Relaxed structures: Pb2AlNbO6

One point defect at a time was put into Pb2AlNbO6: Pb vacancy; Nb-on-Pb antisite; H interstitial. The perfect cell has 30 atoms. Its lattice was held, and the atoms relaxed.

Pb2AlNbO6 (Pm), relaxed in r2SCAN (VASP):
{"group": "Pm", "cell": {"a": 3.932, "b": 7.818, "c": 4.003, "beta": 90.0}, "sites": [["Al", "1b", 0.5, 0.5, 0.4526], ["Nb", "1a", 0.4998, 0, 0.4407], ["O", "1a", 0.0001, 0, 0.4918], ["O", "1a", 0.5001, 0, 0.9741], ["O", "1b", 0.0001, 0.5, 0.4795], ["O", "1b", 0.5001, 0.5, 0.9717], ["O", "2c", 0.5001, 0.2537, 0.4779], ["Pb", "2c", 0.9998, 0.2828, 0.9267]]}

Pb2AlNbO6 (Pm), relaxed in PBEsol (Quantum ESPRESSO):
{"group": "Pm", "cell": {"a": 3.927, "b": 7.803, "c": 3.978, "beta": 90.0}, "sites": [["Al", "1b", 0.5, 0.5, 0.455], ["Nb", "1a", 0.4998, 0, 0.4439], ["O", "1a", 0, 0, 0.4914], ["O", "1a", 0.5002, 0, 0.9714], ["O", "1b", 0, 0.5, 0.4764], ["O", "1b", 0.5001, 0.5, 0.9686], ["O", "2c", 0.5001, 0.2533, 0.476], ["Pb", "2c", 0.9998, 0.2826, 0.9305]]}

A neutral Pb vacancy in Pb2AlNbO6 (Pm), 30-atom cell, relaxed in r2SCAN (VASP):
29
Lattice="3.9325 0 4.0028 0 7.8185 0 -7.8649 0 4.0028" pbc="T T T"
O -2.287 2.011 1.545
Nb -2.016 7.617 1.757
O -0.048 0.17 1.893
Al -1.858 3.946 1.946
O 0.039 3.671 1.994
O -1.858 5.785 1.984
Pb -4.002 2.117 3.727
Pb -4.169 5.708 3.725
O -1.948 0.139 3.833
O -5.874 0.004 3.922
O -1.838 3.657 3.875
O -5.902 3.879 3.877
O 2.078 3.97 3.912
O 2.02 7.672 3.876
Pb 0.201 2.857 4.031
Nb -1.977 0 5.682
Al -5.874 3.908 5.77
O -5.845 5.817 5.82
Nb -6.032 7.81 5.819
O -1.851 1.967 5.928
O -3.913 3.884 5.864
Al -2.019 3.91 5.87
O -2.006 5.818 5.929
O -3.898 7.813 5.929
O -5.825 1.97 6.012
O 0.012 3.962 5.954
O 0.001 7.69 5.997
Pb -4.021 5.701 7.578
Pb -4.008 2.124 7.742

A neutral Pb vacancy in Pb2AlNbO6 (Pm), 30-atom cell, relaxed in PBEsol (Quantum ESPRESSO):
29
Lattice="3.9265 0 3.978 0 7.803 0 -7.853 0 3.978" pbc="T T T"
O -2.282 1.992 1.528
Nb -2.008 7.607 1.761
O -0.045 0.179 1.888
Al -1.869 3.937 1.927
O 0.032 3.648 1.968
O -1.847 5.777 1.973
Pb -3.989 2.117 3.72
Pb -4.174 5.705 3.725
O -1.948 0.152 3.804
O -5.899 3.874 3.85
O 2.035 7.654 3.844
O -5.864 0 3.881
O -1.843 3.638 3.851
O 2.069 3.961 3.872
Pb 0.191 2.824 4.002
Nb -1.972 0.005 5.664
Al -5.865 3.902 5.75
O -3.907 3.877 5.816
Al -2.011 3.902 5.838
O -5.838 5.811 5.773
Nb -6.014 7.802 5.792
O -1.846 1.962 5.895
O 0.017 3.954 5.914
O -2.009 5.812 5.888
O 0 7.671 5.95
O -3.899 7.797 5.884
O -5.814 1.964 5.965
Pb -4.004 5.699 7.533
Pb -4.002 2.124 7.718

A neutral Nb-on-Pb antisite in Pb2AlNbO6 (Pm), 30-atom cell, spin-polarized, relaxed in r2SCAN (VASP):
30
Lattice="3.9325 0 4.0028 0 7.8185 0 -7.8649 0 4.0028" pbc="T T T"
O -2.149 2.042 1.821
Al -2.013 3.907 1.771
Nb -1.946 0.013 1.873
O 0.004 0.291 1.859
O 0.001 3.834 1.872
O 1.725 5.826 1.973
O -1.598 5.847 2.103
Nb -0.056 5.035 3.57
Pb -3.895 5.618 3.774
O 1.977 0.017 3.896
O -5.874 0.052 3.885
O -1.986 0.151 3.886
Pb -0.036 1.939 3.894
Pb -4.069 2.014 3.877
O -5.811 3.983 3.86
O -1.93 3.996 3.851
O 1.886 4.072 3.858
O 0.02 4.249 5.636
Al -5.855 3.888 5.799
Al -1.977 3.941 5.845
Nb -1.953 7.752 5.846
O -3.942 0.037 5.902
O -5.772 2.027 5.907
O -1.844 2.056 5.926
O -3.926 3.984 5.913
O -2.036 5.853 5.865
O 0.024 7.684 5.852
Nb -5.941 7.786 5.897
Pb -3.931 2.043 7.715
Pb -3.946 5.611 7.803

A neutral Nb-on-Pb antisite in Pb2AlNbO6 (Pm), 30-atom cell, spin-polarized, relaxed in PBEsol (Quantum ESPRESSO):
30
Lattice="3.9265 0 3.978 0 7.803 0 -7.853 0 3.978" pbc="T T T"
O -0.004 0.318 1.844
O -2.189 2.035 1.811
O -0.008 3.802 1.846
Al -2.014 3.897 1.762
Nb -1.943 0.01 1.866
O 1.651 5.806 1.998
O -1.553 5.836 2.105
Nb -0.037 5.005 3.52
O -5.8 3.995 3.829
O -1.921 3.992 3.807
O 1.881 4.052 3.821
Pb -3.872 5.624 3.766
O -5.868 0.03 3.866
O 1.978 0.03 3.874
O -2.001 0.165 3.863
Pb -0.029 1.936 3.888
Pb -4.033 1.994 3.869
O 0.018 4.28 5.563
Al -5.836 3.878 5.759
Al -1.967 3.941 5.813
O -2.052 5.846 5.82
O 0.023 7.642 5.814
Nb -1.947 7.742 5.819
O -3.941 0.028 5.869
O -5.759 2.015 5.858
O -1.83 2.05 5.893
O -3.918 3.977 5.863
Nb -5.939 7.779 5.868
Pb -3.92 2.03 7.676
Pb -3.921 5.605 7.763

A neutral H interstitial in Pb2AlNbO6 (Pm), 30-atom cell, relaxed in r2SCAN (VASP):
31
Lattice="3.9325 0 4.0028 0 7.8185 0 -7.8649 0 4.0028" pbc="T T T"
O 0.011 0 1.838
Nb -1.973 0 1.855
O -1.978 1.995 1.889
Al -2.019 3.909 1.865
O -0.015 3.909 1.887
O -1.978 5.824 1.889
O -1.91 0 3.837
Pb -4.021 2.199 3.757
Pb -0.068 2.21 3.781
Pb -4.021 5.62 3.757
Pb -0.068 5.609 3.781
H -6.985 0 3.901
O -6.011 0 3.864
O 1.932 0 3.893
O -5.914 3.909 3.875
O -1.985 3.909 3.866
O 1.976 3.909 3.889
Nb -1.964 0 5.727
O -3.94 0 5.838
Al -5.935 3.909 5.814
Al -2.006 3.909 5.814
O -0.024 0 5.938
O -5.898 1.994 5.909
O -1.967 1.99 5.865
O -3.954 3.909 5.906
O -0.026 3.909 5.895
O -5.898 5.825 5.909
O -1.967 5.828 5.865
Nb -5.898 0 5.994
Pb -4.039 2.286 7.794
Pb -4.039 5.532 7.794

A neutral H interstitial in Pb2AlNbO6 (Pm), 30-atom cell, relaxed in PBEsol (Quantum ESPRESSO):
31
Lattice="3.9265 0 3.978 0 7.803 0 -7.853 0 3.978" pbc="T T T"
Nb -1.97 0 1.845
O 0.012 0 1.798
O -0.022 3.902 1.845
O -1.975 1.988 1.856
Al -2.016 3.902 1.86
O -1.975 5.815 1.856
O -6.012 0 3.83
O -1.879 0 3.809
Pb -4.002 2.197 3.785
Pb -0.068 2.203 3.8
O -5.905 3.902 3.833
O -1.984 3.902 3.833
O 1.965 3.902 3.84
Pb -4.002 5.606 3.785
Pb -0.068 5.6 3.8
H -7.01 0 3.887
O 1.917 0 3.862
Nb -1.955 0 5.703
O -3.933 0 5.778
O -5.888 1.985 5.848
O -1.963 1.982 5.811
Al -5.927 3.902 5.79
O -3.949 3.902 5.844
Al -1.997 3.902 5.801
O -0.025 3.902 5.833
O -5.888 5.818 5.848
O -1.963 5.821 5.811
Nb -5.888 0 5.944
O -0.019 0 5.921
Pb -4.034 2.281 7.783
Pb -4.034 5.522 7.783
